Relaxed structures: ZrSnS4

In ZrSnS4, every S atom was replaced by Se or Te. Each began in the structure of ZrSnS4, and the atoms and the lattice relaxed within its symmetry.

ZrSnTe4 (I-4), relaxed in PBEsol (GPAW):
{"group": "I-4", "cell": {"a": 6.078, "c": 11.593}, "sites": [["Sn", "2a", 0, 0, 0], ["Te", "8g", 0.204, 0.2553, 0.632], ["Zr", "2c", 0, 0.5, 0.25]]}

ZrSnSe4 (I-4), held on the lattice of ZrSnS4, relaxed in PBEsol (GPAW):
{"group": "I-4", "cell": {"a": 5.609, "c": 10.525}, "sites": [["Se", "8g", 0.2058, 0.255, 0.6299], ["Sn", "2a", 0, 0, 0], ["Zr", "2c", 0, 0.5, 0.25]]}
